Relaxed structures from a DFT study of P on O's site in Ga2O3 (R-3c)

They can include metastable forms and reference structures, such as a clean host or a free molecule. Learned potentials proposed many of the starting structures, and made any amorphous part.

A periodic cell (Ga32O47P, charge +7), relaxed in HSE06:
80
Lattice="-4.9855 -8.6352 0 -9.971 0 0 -4.9855 -2.8784 -8.9624" pbc="T T T"
Ga -14.942 -8.629 -8.673
Ga -9.913 -8.625 -8.611
Ga -7.557 -4.35 -8.63
Ga -12.494 -4.342 -8.595
Ga -5.048 -2.867 -8.31
O -11.7 -8.731 -7.979
O -14.014 -10.115 -7.919
O -16.693 -8.707 -7.894
O -14.18 -7.04 -7.899
O -6.496 -5.705 -7.862
O -14.207 -4.449 -7.88
O -6.822 -2.753 -7.944
O -8.962 -10.102 -7.813
O -9.218 -7.066 -7.811
O -11.505 -5.723 -7.831
O -9.245 -4.446 -7.822
O -11.736 -2.768 -7.833
Ga -12.466 -7.212 -7.064
Ga -7.446 -7.131 -7.037
Ga -10.011 -2.879 -7.01
Ga -12.617 -10.054 -6.592
Ga -17.356 -9.921 -6.569
Ga -14.904 -5.73 -6.492
Ga -9.993 -5.722 -6.319
O -10.885 -10.058 -5.758
O -13.221 -8.489 -5.683
O -15.73 -10.205 -5.647
O -8.231 -8.55 -5.611
O -10.988 -7.166 -5.634
O -15.931 -7.129 -5.634
O -8.25 -5.935 -5.593
O -13.229 -5.82 -5.62
O -10.76 -4.174 -5.558
O -5.669 -3.964 -5.593
O -8.441 -2.911 -5.634
Ga -14.947 -8.616 -4.917
Ga -9.945 -8.487 -4.866
P -5.543 -2.619 -4.883
Ga -7.599 -4.411 -4.777
Ga -12.371 -4.489 -4.6
Ga -12.43 -7.277 -4.227
Ga -7.409 -7.222 -4.192
Ga -9.946 -2.871 -4.212
O -4.255 -2.117 -4.198
O -6.528 -2.848 -3.667
O -11.361 -8.697 -3.4
O -6.428 -8.666 -3.415
O -14.141 -7.377 -3.416
O -9.156 -7.432 -3.383
O -6.683 -5.609 -3.351
O -11.675 -3.027 -3.362
O -9.135 -1.333 -3.418
O -11.644 -5.735 -3.326
O -3.905 -4.476 -3.297
O -8.914 -4.305 -3.35
Ga -4.934 -5.89 -2.565
Ga -9.907 -5.788 -2.576
Ga -4.769 -3.024 -2.509
Ga -7.459 -1.407 -2.54
Ga -2.183 -1.461 -2.448
Ga -14.834 -8.663 -2.153
Ga -9.951 -8.531 -1.909
Ga -12.375 -4.468 -1.868
Ga -7.517 -4.429 -1.869
O -5.668 -1.619 -1.458
O -8.194 -8.886 -1.257
O -5.687 -4.292 -1.295
O -8.464 -5.844 -1.166
O -3.288 -2.82 -1.246
O -8.103 -2.746 -1.189
O -13.168 -8.809 -1.079
O -10.716 -7.067 -1.117
O -13.478 -5.806 -1.079
O -10.656 -4.47 -1.148
O -10.799 -1.386 -1.056
O -5.649 -7.225 -1.044
Ga -7.486 -7.247 -0.395
Ga -9.897 -2.939 -0.352
Ga -12.417 -7.196 -0.336
Ga -5.02 -2.89 -0.021

A periodic cell (Ga32O47P, charge +6, net moment 1 μB), relaxed in HSE06:
80
Lattice="-4.9855 -8.6352 0 -9.971 0 0 -4.9855 -2.8784 -8.9624" pbc="T T T"
Ga -9.984 -5.783 -8.951
Ga -14.968 -8.651 -8.667
Ga -9.912 -8.636 -8.636
Ga -12.473 -4.366 -8.622
Ga -7.536 -4.381 -8.625
Ga -5.032 -2.898 -8.325
O -11.694 -8.745 -7.981
O -6.806 -2.77 -7.956
O -13.997 -10.131 -7.935
O -8.974 -10.117 -7.856
O -14.179 -7.067 -7.909
O -14.197 -4.483 -7.897
O -11.687 -2.812 -7.907
O -16.688 -8.799 -7.836
O -9.207 -7.096 -7.798
O -11.497 -5.743 -7.824
O -6.494 -5.745 -7.842
O -9.217 -4.465 -7.812
Ga -12.462 -7.226 -7.067
Ga -7.433 -7.227 -7.025
Ga -9.999 -2.888 -7.018
Ga -12.595 -10.063 -6.599
Ga -14.904 -5.75 -6.503
Ga -17.444 -10.137 -6.426
Ga -9.968 -5.734 -6.291
O -10.859 -10.058 -5.754
O -13.201 -8.494 -5.694
O -15.672 -10.217 -5.644
O -8.227 -8.571 -5.597
O -10.974 -7.17 -5.633
O -15.918 -7.142 -5.628
O -8.224 -5.947 -5.582
O -13.229 -5.834 -5.633
O -10.7 -4.169 -5.573
O -5.624 -3.947 -5.557
O -8.399 -2.912 -5.642
Ga -14.926 -8.622 -4.934
Ga -9.943 -8.489 -4.844
Ga -7.585 -4.406 -4.775
Ga -12.465 -4.288 -4.778
P -5.528 -2.599 -4.846
Ga -12.425 -7.185 -4.24
Ga -7.41 -7.222 -4.193
Ga -9.945 -2.866 -4.218
O -4.325 -2.001 -4.061
O -6.553 -2.84 -3.659
O -11.383 -8.658 -3.391
O -6.427 -8.657 -3.415
O -14.137 -7.36 -3.433
O -9.162 -7.416 -3.377
O -11.648 -5.643 -3.397
O -6.681 -5.601 -3.352
O -8.914 -4.299 -3.351
O -9.138 -1.323 -3.416
O -3.94 -4.429 -3.31
O -11.664 -2.992 -3.336
Ga -4.925 -5.874 -2.582
Ga -9.938 -5.772 -2.587
Ga -4.798 -3.007 -2.459
Ga -7.469 -1.379 -2.543
Ga -2.197 -1.439 -2.445
Ga -14.839 -8.642 -2.162
Ga -12.374 -4.455 -1.955
Ga -9.972 -8.522 -1.906
Ga -7.528 -4.432 -1.871
O -5.704 -1.601 -1.417
O -8.211 -8.884 -1.265
O -5.702 -4.289 -1.27
O -8.474 -5.845 -1.171
O -3.296 -2.821 -1.224
O -8.112 -2.747 -1.195
O -13.198 -8.798 -1.082
O -5.669 -7.202 -1.078
O -10.737 -7.047 -1.137
O -13.467 -5.793 -1.102
O -10.676 -4.474 -1.146
O -10.807 -1.38 -1.041
Ga -7.493 -7.25 -0.402
Ga -9.901 -2.954 -0.356
Ga -12.422 -7.185 -0.287

A periodic cell (Ga32O47P, charge +5), relaxed in HSE06:
80
Lattice="-4.9855 -8.6352 0 -9.971 0 0 -4.9855 -2.8784 -8.9624" pbc="T T T"
Ga -14.928 -8.615 -8.686
Ga -9.927 -8.566 -8.658
Ga -7.535 -4.295 -8.672
Ga -12.44 -4.36 -8.635
Ga -4.987 -2.855 -8.6
O -13.981 -10.079 -7.887
O -8.977 -10.059 -7.883
O -11.667 -8.756 -7.897
O -16.691 -8.688 -7.925
O -14.166 -7.033 -7.885
O -6.485 -5.702 -7.907
O -11.73 -2.746 -7.86
O -6.729 -2.735 -7.917
O -9.199 -7.048 -7.792
O -11.474 -5.746 -7.789
O -14.171 -4.374 -7.837
O -9.207 -4.431 -7.795
Ga -12.434 -7.222 -7.035
Ga -7.445 -7.113 -7.036
Ga -9.991 -2.867 -7.029
Ga -17.372 -9.917 -6.623
Ga -12.51 -10.1 -6.545
Ga -14.897 -5.772 -6.539
Ga -9.963 -5.756 -6.283
O -15.748 -10.202 -5.675
O -13.185 -8.517 -5.671
O -15.925 -7.148 -5.675
O -10.714 -10.269 -5.61
O -8.24 -8.547 -5.632
O -10.938 -7.23 -5.571
O -8.198 -5.861 -5.575
O -13.224 -5.834 -5.616
O -10.764 -4.177 -5.571
O -5.74 -4.122 -5.638
O -8.442 -2.87 -5.621
P -4.836 -2.882 -5.625
Ga -14.949 -8.622 -4.964
Ga -9.909 -8.607 -4.708
Ga -7.527 -4.276 -4.697
Ga -12.387 -4.457 -4.628
Ga -12.429 -7.262 -4.21
Ga -7.449 -7.151 -4.21
Ga -9.99 -2.871 -4.217
O -6.486 -8.625 -3.459
O -14.183 -7.319 -3.452
O -9.208 -1.304 -3.45
O -9.179 -7.333 -3.361
O -8.995 -4.293 -3.357
O -3.997 -4.304 -3.375
O -11.727 -2.99 -3.382
O -4.197 -1.344 -3.395
O -11.471 -8.675 -3.344
O -11.708 -5.681 -3.323
O -6.684 -5.614 -3.347
O -6.727 -3.002 -3.32
Ga -9.944 -5.759 -2.56
Ga -4.939 -5.798 -2.596
Ga -4.982 -2.87 -2.647
Ga -7.535 -1.442 -2.568
Ga -2.46 -1.376 -2.603
Ga -14.948 -8.629 -2.249
Ga -9.95 -8.588 -1.926
Ga -12.425 -4.335 -1.892
Ga -7.505 -4.312 -1.917
O -8.205 -8.795 -1.162
O -10.706 -4.443 -1.152
O -5.684 -4.324 -1.211
O -3.358 -2.768 -1.217
O -5.86 -1.526 -1.215
O -13.321 -8.734 -1.071
O -5.684 -7.188 -1.065
O -10.706 -7.059 -1.133
O -13.477 -5.747 -1.147
O -8.452 -5.748 -1.139
O -8.21 -2.703 -1.114
O -10.849 -1.338 -1.072
Ga -12.427 -7.158 -0.396
Ga -7.506 -7.183 -0.361
Ga -9.957 -2.909 -0.362
Ga -4.98 -2.863 -0.036

A periodic cell (Ga32O47P, charge +4, net moment 1 μB), relaxed in HSE06:
80
Lattice="-4.9855 -8.6352 0 -9.971 0 0 -4.9855 -2.8784 -8.9624" pbc="T T T"
Ga -14.924 -8.62 -8.68
Ga -9.94 -8.541 -8.689
Ga -12.408 -4.366 -8.682
Ga -7.528 -4.299 -8.678
Ga -4.944 -2.848 -8.433
O -13.972 -10.077 -7.87
O -8.931 -9.985 -7.936
O -11.668 -8.75 -7.896
O -16.675 -8.69 -7.907
O -14.173 -7.054 -7.873
O -6.499 -5.714 -7.907
O -14.164 -4.484 -7.943
O -6.735 -2.733 -7.922
O -9.199 -7.039 -7.802
O -11.468 -5.754 -7.8
O -9.208 -4.428 -7.801
O -11.739 -2.751 -7.843
Ga -12.443 -7.218 -7.033
Ga -7.451 -7.121 -7.035
Ga -9.985 -2.864 -7.026
Ga -17.373 -9.926 -6.602
Ga -12.481 -10.093 -6.512
Ga -14.921 -5.77 -6.524
Ga -9.969 -5.755 -6.29
P -4.817 -2.875 -5.816
O -15.741 -10.2 -5.664
O -13.189 -8.512 -5.657
O -15.932 -7.16 -5.66
O -10.745 -10.247 -5.555
O -8.247 -8.552 -5.624
O -10.941 -7.229 -5.574
O -8.202 -5.864 -5.578
O -13.228 -5.834 -5.622
O -10.772 -4.174 -5.577
O -5.724 -4.175 -5.608
O -8.438 -2.872 -5.618
Ga -14.948 -8.623 -4.931
Ga -9.934 -8.642 -4.716
Ga -12.434 -4.41 -4.656
Ga -7.481 -4.275 -4.723
Ga -12.429 -7.239 -4.208
Ga -7.464 -7.157 -4.207
Ga -9.987 -2.884 -4.216
O -6.486 -8.615 -3.437
O -14.18 -7.331 -3.434
O -9.194 -7.327 -3.369
O -8.986 -4.303 -3.375
O -11.734 -2.98 -3.389
O -9.221 -1.307 -3.435
O -11.49 -8.658 -3.326
O -11.702 -5.658 -3.347
O -6.688 -5.625 -3.336
O -3.981 -4.337 -3.342
O -6.725 -3.003 -3.319
O -4.201 -1.294 -3.329
Ga -4.965 -2.877 -2.754
Ga -9.948 -5.754 -2.568
Ga -4.945 -5.815 -2.582
Ga -7.539 -1.443 -2.578
Ga -2.446 -1.371 -2.573
Ga -14.953 -8.633 -2.189
Ga -9.95 -8.59 -1.925
Ga -12.423 -4.333 -1.909
Ga -7.502 -4.324 -1.932
O -13.462 -5.739 -1.159
O -10.703 -4.439 -1.157
O -5.686 -4.332 -1.209
O -3.36 -2.764 -1.221
O -8.207 -2.723 -1.152
O -5.888 -1.507 -1.188
O -8.213 -8.778 -1.141
O -13.325 -8.736 -1.052
O -5.684 -7.168 -1.058
O -10.71 -7.057 -1.128
O -8.453 -5.752 -1.139
O -10.887 -1.36 -1.091
Ga -12.432 -7.146 -0.391
Ga -9.945 -2.903 -0.363
Ga -7.499 -7.18 -0.347
Ga -4.973 -2.858 -0.067

A periodic cell (Ga32O47P, charge +3), relaxed in HSE06:
80
Lattice="-4.9855 -8.6352 0 -9.971 0 0 -4.9855 -2.8784 -8.9624" pbc="T T T"
Ga -14.917 -8.623 -8.684
Ga -9.945 -8.546 -8.741
Ga -12.406 -4.36 -8.741
Ga -7.512 -4.299 -8.724
O -8.884 -9.955 -8.007
O -14.161 -4.544 -8.018
O -6.748 -2.716 -7.966
O -13.97 -10.077 -7.865
O -11.653 -8.758 -7.884
O -16.66 -8.668 -7.911
O -14.169 -7.07 -7.871
O -6.5 -5.708 -7.907
Ga -4.91 -2.855 -7.896
O -9.206 -7.049 -7.814
O -11.472 -5.743 -7.811
O -9.192 -4.427 -7.813
O -11.746 -2.754 -7.84
Ga -12.441 -7.217 -7.038
Ga -7.462 -7.114 -7.046
Ga -9.977 -2.867 -7.03
Ga -17.337 -9.9 -6.62
Ga -12.468 -10.089 -6.496
Ga -14.931 -5.794 -6.525
Ga -9.982 -5.745 -6.297
O -15.728 -10.193 -5.661
O -15.941 -7.175 -5.653
P -4.778 -2.913 -5.692
O -8.255 -8.567 -5.628
O -13.185 -8.509 -5.649
O -10.943 -7.224 -5.586
O -8.213 -5.872 -5.593
O -13.234 -5.829 -5.627
O -10.781 -4.162 -5.592
O -8.427 -2.878 -5.622
O -10.755 -10.258 -5.469
O -5.713 -4.249 -5.533
Ga -14.939 -8.622 -4.87
Ga -9.949 -8.652 -4.718
Ga -12.51 -4.328 -4.696
Ga -7.472 -4.285 -4.728
Ga -12.43 -7.207 -4.213
Ga -7.467 -7.164 -4.214
Ga -9.996 -2.888 -4.223
O -6.476 -8.596 -3.424
O -14.172 -7.349 -3.426
O -9.198 -7.319 -3.382
O -11.704 -5.631 -3.374
O -8.993 -4.304 -3.391
O -11.753 -2.984 -3.41
O -9.245 -1.309 -3.428
O -11.476 -8.636 -3.337
O -6.717 -5.619 -3.343
O -4 -4.363 -3.298
O -6.725 -2.995 -3.313
O -4.194 -1.282 -3.301
Ga -4.962 -2.876 -2.759
Ga -4.974 -5.844 -2.591
Ga -9.959 -5.748 -2.583
Ga -7.546 -1.417 -2.604
Ga -2.426 -1.368 -2.586
Ga -14.953 -8.634 -2.072
Ga -9.947 -8.586 -1.931
Ga -12.427 -4.34 -1.933
Ga -7.503 -4.326 -1.941
O -13.444 -5.744 -1.179
O -10.705 -4.439 -1.171
O -5.7 -4.322 -1.192
O -3.366 -2.774 -1.216
O -8.215 -2.74 -1.184
O -5.874 -1.505 -1.181
O -10.95 -1.421 -1.171
O -13.235 -8.77 -1.144
O -8.215 -8.759 -1.149
O -10.708 -7.053 -1.131
O -5.709 -7.076 -1.147
O -8.458 -5.751 -1.139
Ga -12.445 -7.165 -0.432
Ga -7.478 -7.175 -0.36
Ga -9.952 -2.893 -0.397
Ga -4.968 -2.858 -0.068

A periodic cell (Ga32O47P, charge +2, net moment 1 μB), relaxed in HSE06:
80
Lattice="-4.9855 -8.6352 0 -9.971 0 0 -4.9855 -2.8784 -8.9624" pbc="T T T"
Ga -14.953 -8.639 -8.696
Ga -9.971 -8.63 -8.652
Ga -7.485 -4.317 -8.658
Ga -12.473 -4.319 -8.63
O -13.97 -10.058 -7.863
O -16.689 -8.706 -7.89
O -14.225 -7.061 -7.902
O -9.175 -7.06 -7.873
O -6.462 -5.717 -7.855
O -9.204 -4.457 -7.891
O -8.984 -10.082 -7.787
O -11.694 -8.785 -7.815
O -11.497 -5.748 -7.791
O -11.698 -2.732 -7.826
O -6.765 -2.741 -7.849
O -14.15 -4.374 -7.704
Ga -12.484 -7.238 -7.064
Ga -9.927 -2.885 -7.084
Ga -5.089 -2.845 -7.077
Ga -7.434 -7.142 -7.027
Ga -17.359 -9.896 -6.539
Ga -9.866 -5.836 -6.503
Ga -12.441 -10.073 -6.405
Ga -14.967 -5.735 -6.442
O -15.606 -10.188 -5.661
O -10.656 -10.241 -5.581
O -13.207 -8.567 -5.575
O -8.227 -8.432 -5.622
O -15.918 -7.184 -5.617
O -10.94 -7.184 -5.593
O -13.275 -6.106 -5.648
O -8.165 -5.873 -5.63
O -10.49 -4.255 -5.635
O -5.664 -4.144 -5.556
O -8.385 -2.888 -5.617
Ga -12.136 -4.851 -5.067
P -12.813 -2.808 -4.857
Ga -14.963 -8.61 -4.774
Ga -9.947 -8.621 -4.78
Ga -7.459 -4.334 -4.774
Ga -9.837 -2.836 -4.264
Ga -12.505 -7.34 -4.15
Ga -7.493 -7.171 -4.191
Ga -5.124 -2.891 -4.006
O -11.816 -2.705 -3.555
O -6.517 -8.585 -3.356
O -9.237 -7.303 -3.369
O -11.755 -5.65 -3.392
O -6.76 -5.602 -3.355
O -9.027 -4.293 -3.361
O -11.495 -8.677 -3.336
O -14.223 -7.333 -3.338
O -6.817 -2.996 -3.305
O -9.239 -1.299 -3.341
O -4.262 -1.27 -3.317
O -4.114 -4.296 -3.182
Ga -9.995 -5.737 -2.56
Ga -5.059 -5.782 -2.503
Ga -7.531 -1.426 -2.471
Ga -2.536 -1.277 -2.415
Ga -14.974 -8.617 -1.94
Ga -10.022 -8.605 -1.931
Ga -12.591 -4.361 -1.927
Ga -7.521 -4.301 -1.909
O -10.811 -4.41 -1.23
O -13.254 -8.77 -1.092
O -8.282 -8.72 -1.094
O -5.772 -7.063 -1.101
O -10.764 -7.042 -1.132
O -13.486 -5.799 -1.083
O -8.5 -5.739 -1.126
O -5.803 -4.442 -1.055
O -8.276 -2.731 -1.075
O -3.243 -2.723 -1.139
O -10.964 -1.411 -1.102
O -5.996 -1.427 -1.098
Ga -12.481 -7.218 -0.324
Ga -7.506 -7.163 -0.29
Ga -10.017 -2.91 -0.339
Ga -4.999 -2.865 -0.328

A periodic cell (Ga32O47P, charge +1), relaxed in HSE06:
80
Lattice="-4.9855 -8.6352 0 -9.971 0 0 -4.9855 -2.8784 -8.9624" pbc="T T T"
Ga -12.522 -4.464 -8.75
Ga -10.069 -8.561 -8.719
Ga -7.512 -4.318 -8.704
Ga -14.983 -8.671 -8.624
O -9.126 -9.999 -8.085
O -11.759 -8.775 -7.851
O -9.237 -7.037 -7.856
O -6.529 -5.733 -7.862
O -14.271 -4.55 -7.941
O -9.229 -4.443 -7.856
O -6.767 -2.747 -7.88
O -14.016 -10.122 -7.832
O -16.737 -8.753 -7.78
O -14.233 -7.115 -7.822
O -11.501 -5.806 -7.839
O -11.857 -3.055 -7.599
Ga -5.03 -2.816 -7.196
Ga -12.492 -7.219 -7.005
Ga -7.515 -7.075 -7.038
Ga -9.893 -2.932 -6.922
Ga -12.444 -10.075 -6.424
Ga -14.942 -5.754 -6.427
Ga -9.967 -5.791 -6.419
P -12.94 -2.965 -6.283
Ga -17.158 -9.598 -6.115
O -10.683 -10.226 -5.614
O -15.487 -10.141 -5.555
O -13.154 -8.53 -5.568
O -15.924 -7.201 -5.596
O -10.932 -7.213 -5.581
O -13.212 -5.97 -5.586
O -8.216 -5.843 -5.609
O -5.71 -4.178 -5.592
O -8.391 -2.87 -5.576
O -8.291 -8.295 -5.544
O -10.562 -4.233 -5.52
Ga -7.463 -4.321 -4.795
Ga -9.989 -8.657 -4.748
Ga -14.854 -8.556 -4.708
Ga -12.345 -4.451 -4.703
Ga -12.424 -7.231 -4.181
Ga -7.495 -7.151 -4.134
Ga -9.917 -2.865 -4.114
Ga -5.1 -2.911 -4.142
O -4.187 -1.376 -3.483
O -6.514 -8.643 -3.409
O -6.715 -5.6 -3.369
O -4.001 -4.291 -3.414
O -11.456 -8.654 -3.328
O -14.161 -7.323 -3.336
O -9.239 -7.321 -3.289
O -11.698 -5.662 -3.334
O -8.978 -4.328 -3.325
O -11.663 -3.013 -3.326
O -6.763 -3 -3.338
O -9.201 -1.29 -3.305
Ga -4.975 -5.746 -2.565
Ga -2.503 -1.434 -2.56
Ga -9.972 -5.742 -2.501
Ga -7.485 -1.432 -2.526
Ga -14.977 -8.637 -1.911
Ga -10.018 -8.593 -1.889
Ga -12.476 -4.273 -1.937
Ga -7.505 -4.346 -1.945
O -5.823 -7.061 -1.215
O -13.475 -5.689 -1.193
O -13.226 -8.782 -1.093
O -8.275 -8.776 -1.15
O -8.503 -5.776 -1.105
O -10.762 -4.479 -1.098
O -5.768 -4.429 -1.134
O -8.269 -2.793 -1.146
O -3.283 -2.733 -1.139
O -10.99 -1.439 -1.138
O -5.979 -1.445 -1.117
O -10.824 -7.101 -0.998
Ga -7.513 -7.21 -0.319
Ga -12.614 -7.13 -0.306
Ga -10.019 -2.911 -0.313
Ga -4.997 -2.867 -0.289

A periodic cell (Ga32O47P, net moment 1 μB), relaxed in HSE06:
80
Lattice="-4.9855 -8.6352 0 -9.971 0 0 -4.9855 -2.8784 -8.9624" pbc="T T T"
Ga -14.94 -8.62 -8.68
Ga -9.988 -8.603 -8.684
Ga -12.465 -4.307 -8.654
Ga -7.493 -4.313 -8.698
O -13.978 -10.066 -7.859
O -9.017 -10.024 -7.939
O -16.683 -8.678 -7.868
O -11.723 -8.75 -7.861
O -9.215 -7.038 -7.859
O -6.493 -5.723 -7.859
O -9.207 -4.443 -7.864
O -11.648 -2.734 -7.914
O -6.768 -2.735 -7.877
O -14.206 -7.055 -7.842
O -11.492 -5.741 -7.825
O -14.209 -4.43 -7.832
Ga -5.077 -2.796 -7.104
Ga -12.469 -7.198 -7.022
Ga -7.482 -7.099 -7.023
Ga -9.949 -2.895 -7.026
Ga -17.257 -9.823 -6.49
Ga -12.509 -10.058 -6.427
Ga -9.955 -5.79 -6.448
Ga -14.952 -5.73 -6.406
O -15.584 -10.159 -5.628
O -10.805 -10.175 -5.616
O -13.222 -8.515 -5.594
O -8.237 -8.408 -5.619
O -15.929 -7.184 -5.603
O -10.943 -7.211 -5.602
O -13.22 -5.988 -5.587
O -8.237 -5.883 -5.611
O -10.603 -4.239 -5.578
O -5.822 -4.224 -5.589
P -13.286 -2.879 -5.608
O -8.45 -2.881 -5.603
Ga -9.967 -8.665 -4.8
Ga -14.939 -8.604 -4.758
Ga -7.524 -4.337 -4.78
Ga -12.275 -4.567 -4.711
Ga -12.466 -7.294 -4.183
Ga -7.484 -7.195 -4.184
Ga -9.949 -2.863 -4.179
Ga -5.08 -2.964 -4.102
O -6.506 -8.652 -3.383
O -9.219 -7.335 -3.361
O -4.237 -1.33 -3.378
O -11.478 -8.67 -3.347
O -14.198 -7.352 -3.346
O -11.699 -5.712 -3.335
O -6.739 -5.641 -3.344
O -4.031 -4.368 -3.271
O -8.993 -4.328 -3.348
O -11.644 -3.023 -3.288
O -6.768 -3.02 -3.329
O -9.208 -1.312 -3.341
Ga -2.493 -1.453 -2.552
Ga -9.955 -5.773 -2.524
Ga -5.003 -5.789 -2.522
Ga -7.492 -1.445 -2.507
Ga -14.969 -8.649 -1.944
Ga -9.977 -8.636 -1.946
Ga -12.485 -4.309 -1.915
Ga -7.49 -4.322 -1.933
O -5.767 -7.076 -1.15
O -13.231 -8.782 -1.121
O -8.24 -8.765 -1.143
O -10.735 -7.066 -1.124
O -13.439 -5.757 -1.121
O -8.468 -5.759 -1.121
O -10.732 -4.454 -1.117
O -5.764 -4.443 -1.096
O -8.241 -2.756 -1.101
O -3.261 -2.738 -1.122
O -10.956 -1.432 -1.11
O -5.968 -1.449 -1.134
Ga -12.487 -7.208 -0.327
Ga -7.489 -7.195 -0.311
Ga -9.977 -2.88 -0.297
Ga -4.998 -2.867 -0.3

A periodic cell (Ga32O47P, charge -1), relaxed in HSE06:
80
Lattice="-4.9855 -8.6352 0 -9.971 0 0 -4.9855 -2.8784 -8.9624" pbc="T T T"
Ga -14.949 -8.637 -8.675
Ga -9.985 -8.594 -8.686
Ga -7.482 -4.311 -8.692
Ga -12.467 -4.311 -8.647
O -9.02 -10.009 -7.975
O -11.722 -8.748 -7.873
O -9.216 -7.035 -7.854
O -6.511 -5.752 -7.879
O -14.235 -4.514 -7.936
O -9.202 -4.441 -7.861
O -11.64 -2.74 -7.929
O -6.728 -2.743 -7.867
O -13.969 -10.072 -7.849
O -16.68 -8.704 -7.832
O -14.21 -7.088 -7.848
O -11.493 -5.746 -7.822
Ga -5.009 -2.846 -7.137
Ga -12.476 -7.208 -7.026
Ga -7.483 -7.114 -7.017
Ga -9.955 -2.893 -7.027
Ga -12.481 -10.07 -6.417
Ga -17.29 -9.855 -6.435
Ga -9.951 -5.789 -6.441
Ga -14.959 -5.737 -6.428
O -15.586 -10.17 -5.618
O -10.813 -10.126 -5.603
O -13.224 -8.525 -5.597
O -8.247 -8.389 -5.606
O -15.931 -7.191 -5.601
O -10.945 -7.204 -5.604
O -13.231 -6.011 -5.604
O -8.236 -5.875 -5.61
O -5.829 -4.272 -5.604
O -10.6 -4.231 -5.589
P -13.389 -2.878 -5.598
O -8.444 -2.881 -5.603
Ga -9.974 -8.658 -4.778
Ga -14.939 -8.607 -4.767
Ga -12.304 -4.545 -4.776
Ga -7.496 -4.326 -4.789
Ga -12.47 -7.28 -4.191
Ga -7.491 -7.186 -4.181
Ga -9.956 -2.865 -4.179
Ga -5.008 -2.912 -4.062
O -6.508 -8.647 -3.386
O -14.2 -7.355 -3.352
O -9.223 -7.3 -3.358
O -11.698 -5.687 -3.373
O -8.984 -4.32 -3.358
O -11.498 -8.642 -3.328
O -6.738 -5.643 -3.331
O -11.638 -3.014 -3.275
O -6.729 -3.012 -3.339
O -9.205 -1.313 -3.344
O -4.265 -1.24 -3.268
O -4.035 -4.386 -3.231
Ga -2.495 -1.446 -2.558
Ga -9.964 -5.755 -2.531
Ga -5 -5.799 -2.518
Ga -7.484 -1.448 -2.512
Ga -14.966 -8.654 -1.949
Ga -9.972 -8.625 -1.919
Ga -12.493 -4.305 -1.939
Ga -7.479 -4.329 -1.944
O -5.765 -7.078 -1.161
O -13.236 -8.787 -1.122
O -8.23 -8.746 -1.108
O -10.739 -7.057 -1.119
O -13.421 -5.758 -1.12
O -8.466 -5.759 -1.121
O -10.736 -4.462 -1.126
O -5.763 -4.441 -1.082
O -8.231 -2.773 -1.137
O -3.265 -2.733 -1.121
O -10.965 -1.431 -1.127
O -5.979 -1.448 -1.113
Ga -12.494 -7.211 -0.307
Ga -7.479 -7.188 -0.299
Ga -9.972 -2.889 -0.324
Ga -4.994 -2.862 -0.295

A periodic cell (Ga32O47P, charge +7), relaxed in DD-RSH-CAM:
80
Lattice="-4.9855 -8.6352 0 -9.971 0 0 -4.9855 -2.8784 -8.9624" pbc="T T T"
Ga -14.94 -8.626 -8.677
Ga -9.901 -8.626 -8.616
Ga -12.501 -4.339 -8.592
Ga -7.561 -4.341 -8.632
Ga -5.052 -2.863 -8.306
O -11.69 -8.73 -7.973
O -6.824 -2.747 -7.954
O -14.012 -10.108 -7.911
O -16.689 -8.702 -7.892
O -14.179 -7.035 -7.897
O -6.503 -5.698 -7.861
O -14.214 -4.449 -7.888
O -8.957 -10.103 -7.826
O -9.217 -7.058 -7.822
O -11.504 -5.72 -7.838
O -9.25 -4.445 -7.828
O -11.734 -2.766 -7.832
Ga -12.462 -7.213 -7.063
Ga -7.447 -7.122 -7.033
Ga -10.012 -2.876 -7.005
Ga -12.623 -10.049 -6.592
Ga -17.345 -9.907 -6.578
Ga -14.904 -5.736 -6.498
Ga -9.994 -5.723 -6.328
O -15.725 -10.199 -5.652
O -10.913 -10.067 -5.733
O -13.225 -8.481 -5.684
O -8.239 -8.552 -5.611
O -10.99 -7.164 -5.637
O -15.933 -7.133 -5.634
O -8.254 -5.936 -5.598
O -13.23 -5.818 -5.619
O -10.754 -4.178 -5.557
O -5.693 -3.957 -5.585
O -8.45 -2.911 -5.636
Ga -14.948 -8.615 -4.909
Ga -9.953 -8.483 -4.863
P -5.574 -2.625 -4.872
Ga -7.609 -4.416 -4.773
Ga -12.358 -4.499 -4.589
Ga -12.43 -7.28 -4.231
Ga -7.41 -7.227 -4.197
Ga -9.943 -2.867 -4.216
O -4.293 -2.144 -4.193
O -6.542 -2.849 -3.661
O -11.367 -8.694 -3.399
O -6.422 -8.667 -3.414
O -14.139 -7.379 -3.413
O -9.156 -7.435 -3.386
O -6.682 -5.617 -3.352
O -8.914 -4.312 -3.353
O -11.665 -3.025 -3.368
O -9.132 -1.332 -3.413
O -11.637 -5.738 -3.328
O -3.887 -4.485 -3.278
Ga -4.931 -5.891 -2.564
Ga -9.906 -5.791 -2.567
Ga -4.761 -3.03 -2.511
Ga -7.455 -1.41 -2.528
Ga -2.168 -1.464 -2.436
Ga -14.83 -8.663 -2.155
Ga -9.944 -8.531 -1.915
Ga -12.377 -4.471 -1.868
Ga -7.515 -4.428 -1.877
O -5.656 -1.62 -1.473
O -8.19 -8.881 -1.256
O -5.684 -4.286 -1.304
O -3.285 -2.82 -1.255
O -8.46 -5.841 -1.163
O -8.103 -2.752 -1.188
O -13.162 -8.811 -1.08
O -10.711 -7.069 -1.115
O -13.469 -5.811 -1.076
O -10.657 -4.472 -1.145
O -10.793 -1.388 -1.061
O -5.644 -7.224 -1.046
Ga -7.481 -7.244 -0.39
Ga -12.413 -7.199 -0.335
Ga -9.894 -2.939 -0.35
Ga -5.023 -2.883 -0.029
